Relaxed structures: MgTi2O4

One point defect at a time was put into MgTi2O4: Mg vacancy; Ti vacancy. The perfect cell has 28 atoms. Its lattice was held, and the atoms relaxed.

A neutral Mg vacancy in MgTi2O4 (I41/amd), 28-atom cell, relaxed in r2SCAN (VASP):
{"group": "P-4m2", "cell": {"a": 5.984, "c": 8.462}, "sites": [["Mg", "1a", 0, 0, 0], ["Mg", "2g", 0, 0.5, 0.2562], ["O", "4j", 0, 0.2277, 0.3862], ["O", "4j", 0, 0.2672, 0.8661], ["O", "4k", 0.2195, 0.5, 0.6425], ["O", "4k", 0.2666, 0.5, 0.1146], ["Ti", "4j", 0, 0.2584, 0.6239], ["Ti", "4k", 0.2517, 0.5, 0.871]]}

A neutral Mg vacancy in MgTi2O4 (I41/amd), 28-atom cell, relaxed in PBEsol (Quantum ESPRESSO):
{"group": "P-4m2", "cell": {"a": 5.961, "c": 8.431}, "sites": [["Mg", "1a", 0, 0, 0], ["Mg", "2g", 0, 0.5, 0.2565], ["O", "4j", 0, 0.2267, 0.3865], ["O", "4j", 0, 0.2684, 0.8657], ["O", "4k", 0.2202, 0.5, 0.6417], ["O", "4k", 0.2674, 0.5, 0.1146], ["Ti", "4j", 0, 0.2593, 0.6236], ["Ti", "4k", 0.2521, 0.5, 0.8708]]}

A neutral Ti vacancy in MgTi2O4 (I41/amd), 28-atom cell, relaxed in r2SCAN (VASP):
{"group": "P2/m", "cell": {"a": 5.984, "b": 5.984, "c": 8.462, "beta": 90.0}, "sites": [["Mg", "2m", 0.2496, 0, 0.1205], ["Mg", "2n", 0.2594, 0.5, 0.3783], ["O", "2m", 0.0307, 0, 0.7669], ["O", "2m", 0.4838, 0, 0.7409], ["O", "2n", 0.0137, 0.5, 0.7564], ["O", "2n", 0.4754, 0.5, 0.7655], ["O", "4o", 0.2536, 0.2727, 0.9884], ["O", "4o", 0.2728, 0.2416, 0.5176], ["Ti", "1b", 0, 0.5, 0], ["Ti", "1e", 0.5, 0.5, 0], ["Ti", "1g", 0.5, 0, 0.5], ["Ti", "4o", 0.2393, 0.2434, 0.7397]]}

A neutral Ti vacancy in MgTi2O4 (I41/amd), 28-atom cell, relaxed in PBEsol (Quantum ESPRESSO):
{"group": "P2/m", "cell": {"a": 5.961, "b": 5.961, "c": 8.431, "beta": 90.0}, "sites": [["Mg", "2m", 0.2482, 0, 0.1209], ["Mg", "2n", 0.2583, 0.5, 0.3787], ["O", "2m", 0.0333, 0, 0.7662], ["O", "2m", 0.4844, 0, 0.7406], ["O", "2n", 0.0155, 0.5, 0.7568], ["O", "2n", 0.4759, 0.5, 0.7654], ["O", "4o", 0.2533, 0.2735, 0.9887], ["O", "4o", 0.2722, 0.2402, 0.5184], ["Ti", "1b", 0, 0.5, 0], ["Ti", "1e", 0.5, 0.5, 0], ["Ti", "1g", 0.5, 0, 0.5], ["Ti", "4o", 0.2412, 0.2437, 0.7405]]}
